Tetragonal V2Fe4Ni3Pt3 from first principles

This crystal was modelled from VFe2Pt3 (P4/mmm) by replacing 50% of the Pt by Ni in an ordered pattern.

Structure relaxed by PBEsol in the program VASP. Also run on that structure: r2SCAN (VASP). Relaxed separately: the machine-learned potential SevenNet-0.

Computing times, on virtual CPUs of a shared Intel Xeon server
Method | k-points | One run
PBEsol (VASP) | 9×9×9 | not given
r2SCAN (VASP) | 9×9×9 | not given
SevenNet-0 | n/a | under 1 s on 1 CPU
PBEsol+DMFT (w2dynamics) | 10×10×10 | 12 min on 16 CPUs
One run is the wall time to compute the 12-atom cell from scratch, at fixed geometry with those k-points, plus any analysis of its bands, orbitals and charges, which differs between methods. DMFT's k-points and times are for primitive cells, which can have fewer atoms, and one run covers its bands and all the iterations of its loop.

The density of states is a broadened average over interpolated bands, and can be 20% or more from the value at the Fermi level itself. Bulk V2Fe4Ni3Pt3 was computed with parallel spins. At its relaxed geometry under PBEsol, one antiparallel start ends about 130 meV per magnetic atom higher, and no other order was tried.

The crystal is tetragonal (I4/mmm). Its primitive cell in POSCAR format:
V2Fe4Ni3Pt3
1.0
-2.5686 2.5686 0
-2.5686 -2.5686 0
2.5686 0 11.1516
V Fe Ni Pt
2 4 3 3
Direct
0 0 0
0.5 0.5 0
0.1679 0.1679 0.3358
0.6679 0.6679 0.3358
0.3321 0.3321 0.6642
0.8321 0.8321 0.6642
0.25 0.75 0.5
0.5846 0.0846 0.1693
0.9154 0.4154 0.8307
0.75 0.25 0.5
0.0845 0.5845 0.169
0.4155 0.9155 0.831

At 0 K, SevenNet-0 finds it unstable, with imaginary vibration at the zone centre (down to 97i cm⁻¹). Its PBEsol energy of mixing from VFe2Pt3 and VFe2Ni3 in the P4/mmm structure is −16 meV/atom.

Method | Formation energy (eV/atom) | Spin moment per atom (μB) | Volume per atom (Å³) | Density of states within 0.4 eV of E_F (states/eV per atom)
PBEsol | −0.236 | 1.02 | 12.26 | 0.86
SevenNet-0 | −0.210 | n/a | 12.56 | n/a
r2SCAN | n/a | 1.13 | n/a | 0.68

It has no band gap in PBEsol. Dynamical mean-field theory (PBEsol+DMFT in w2dynamics; U = 6.6 eV and J = 0.82 eV on Fe d; U = 8.5 eV and J = 0.93 eV on Ni d; U = 4.9 eV and J = 0.64 eV on V d) describes the paramagnet at 600 K. Such results depend on U and J. The paramagnet is a bad metal, in which d electrons of Fe scatter too strongly to form quasiparticles, so it has no mass enhancement. It has unscreened d moments of up to 2.3 μB.